Magnetic moments of Li4Fe3NiO8 (R-3m)

The starting structure is Materials Project mp-769856.

VASP relaxed the atoms and the lattice in PBE+U, with PBE PAW potentials (Li_sv, O, Fe_pv, Ni_pv), a 520 eV cutoff, Gaussian smearing of 0.05 eV, U = 5.3 eV on Fe d, U = 6.2 eV on Ni d and 5×5×5 k-points along the computed cell's own vectors. r2SCAN was run once at that geometry, with no U, from the same starting spins. The spins are collinear and spin–orbit coupling is left out, so no moment has an orbital part. An atom's moment is the part within a sphere round it, so the atoms' moments needn't add up to the cell's. In a test, such moments on V to Ni lay typically 0.2 to 0.4 μB from measured ordered moments. In a test, a search of spin orders like the one below ended with antiparallel spins for three in four known antiferromagnets, and with parallel ones for seven in eight ferromagnets.

Computing times, on virtual CPUs of a shared Intel Xeon server
Method | k-points | Work | Runs | Total CPU time
PBE+U (VASP) | 5×5×5 | 1 cell of 16 atoms, relaxed | 10 | 2 h
r2SCAN (VASP) | 5×5×5 | 1 cell of 16 atoms, fixed geometry | 1 | 37 min
A total includes any relaxation, mostly from another method's geometry, and further runs for band edges, spin states, other properties or references, whose cells and meshes can differ.

In a metal, r2SCAN tends to overstate moments. The PBE+U formation energy is against the pure elements, each relaxed by the same method but with no U on Fe or Ni. It includes the fitted corrections of Wang et al. (2021) that the Materials Project uses: −0.687 eV for each O, −2.256 eV for each Fe and −2.541 eV for each Ni. In a test on known compounds, such values lay typically 0.05 eV per atom from measured enthalpies, and over 0.18 in one case of ten. It doesn't show whether the crystal is stable against other compounds.

The crystal is trigonal, R-3m (No. 166, hexagonal axes), with a = 5.914 Å, c = 14.633 Å. These and the sites are of the conventional cell, and the computed one has 16 atoms.

Element | Site | Position | Spin moment in PBE+U (μB) | Spin moment in r2SCAN (μB)
Li | 3b | 0, 0, 1/2 | 0.00 | 0.00
Li | 9d | 0, 1/2, 1/2 | 0.01 | 0.00
O | 6c | 0, 0, 0.2554 | 0.25 | 0.33
O | 18h | 0.1694, 0.3388, 0.0763 | 0.12 | 0.22
Fe | 9e | 0, 1/2, 0 | 4.24 | 4.04
Ni | 3a | 0, 0, 0 | 1.65 | 1.40

Property | Method and value
Net spin moment of the 16-atom cell | PBE+U gives 16.00 μB, r2SCAN gives 16.00 μB
Formation energy | PBE+U gives −1.844 eV/atom
Volume | PBE+U gives 9.24 Å³ per atom

In PBE+U the state given has parallel spins, and no gap or one of under 0.1 eV. Its spins started with sizes of 5 μB on Fe and 3 μB on Ni. The crystal was first relaxed from a start with parallel spins, and two other patterns of signs were then tried at that geometry. The first state is the one given. The nearest other had antiparallel spins that don't cancel, with a net moment of 3.47 μB for this cell, and lay 6 meV per atom of Fe or Ni above it. So small a difference leaves the true order open. The relaxation kept the symmetry of the atoms and their starting spins. Any distortions of under 0.02 Å were then averaged out.